Relaxed structures: Sc2YGaN4

In Sc2YGaN4, one N atom in 16 (next to 2 Ga, 2 Sc and 2 Y) was replaced by C, O or Si. All runs used one cell of 32 atoms, in which the atoms and the lattice relaxed.

O substituting for N (next to 2 Ga, 2 Sc and 2 Y) in Sc2YGaN4 (Pmmm), 1 in 16, relaxed in PBEsol (VASP):
{"group": "Fmm2", "cell": {"a": 9.254, "b": 12.692, "c": 12.606}, "sites": [["Ga", "8c", 0, 0.1237, 0.8748], ["Ga", "8c", 0, 0.1329, 0.3684], ["N", "4a", 0, 0, 0.2657], ["N", "4a", 0, 0, 0.7624], ["N", "4a", 0, 0, 0.9885], ["N", "8c", 0, 0.2485, 0.7594], ["N", "8c", 0, 0.2489, 0.4877], ["N", "16e", 0.245, 0.1248, 0.3757], ["N", "16e", 0.25, 0.1245, 0.1249], ["O", "4a", 0, 0, 0.4968], ["Sc", "8b", 0.25, 0.25, 0.2541], ["Sc", "8b", 0.25, 0.25, 0.4953], ["Sc", "8d", 0.2481, 0, 0.996], ["Sc", "8d", 0.2484, 0, 0.2556], ["Y", "8c", 0, 0.1251, 0.1241], ["Y", "8c", 0, 0.1254, 0.6266]]}

Si substituting for N (next to 2 Ga, 2 Sc and 2 Y) in Sc2YGaN4 (Pmmm), 1 in 16, spin-polarized, relaxed in PBEsol (VASP):
{"group": "Fmm2", "cell": {"a": 9.454, "b": 13.129, "c": 12.535}, "sites": [["Ga", "8c", 0, 0.1154, 0.8754], ["Ga", "8c", 0, 0.1708, 0.3824], ["N", "4a", 0, 0, 0.2648], ["N", "4a", 0, 0, 0.7583], ["N", "4a", 0, 0, 0.9944], ["N", "8c", 0, 0.2405, 0.0003], ["N", "8c", 0, 0.2465, 0.7575], ["N", "16e", 0.2303, 0.1286, 0.8749], ["N", "16e", 0.2495, 0.1237, 0.6247], ["Sc", "8b", 0.25, 0.25, 0.0008], ["Sc", "8b", 0.25, 0.25, 0.2561], ["Sc", "8d", 0.2304, 0, 0.9982], ["Sc", "8d", 0.2484, 0, 0.7573], ["Si", "4a", 0, 0, 0.4124], ["Y", "8c", 0, 0.1244, 0.1323], ["Y", "8c", 0, 0.1256, 0.6255]]}

Si substituting for N (next to 2 Ga, 2 Sc and 2 Y) in Sc2YGaN4 (Pmmm), 1 in 16, spin-polarized, relaxed in r2SCAN (VASP):
{"group": "Fmm2", "cell": {"a": 9.533, "b": 13.226, "c": 12.662}, "sites": [["Ga", "8c", 0, 0.1151, 0.8754], ["Ga", "8c", 0, 0.1699, 0.3834], ["N", "4a", 0, 0, 0.2613], ["N", "4a", 0, 0, 0.7587], ["N", "4a", 0, 0, 0.9943], ["N", "8c", 0, 0.2418, 0.0007], ["N", "8c", 0, 0.2484, 0.758], ["N", "16e", 0.2244, 0.1294, 0.8746], ["N", "16e", 0.2493, 0.124, 0.6243], ["Sc", "8b", 0.25, 0.25, 0.0009], ["Sc", "8b", 0.25, 0.25, 0.2574], ["Sc", "8d", 0.2314, 0, 0.9981], ["Sc", "8d", 0.2495, 0, 0.7589], ["Si", "4a", 0, 0, 0.4097], ["Y", "8c", 0, 0.1246, 0.1314], ["Y", "8c", 0, 0.125, 0.6262]]}
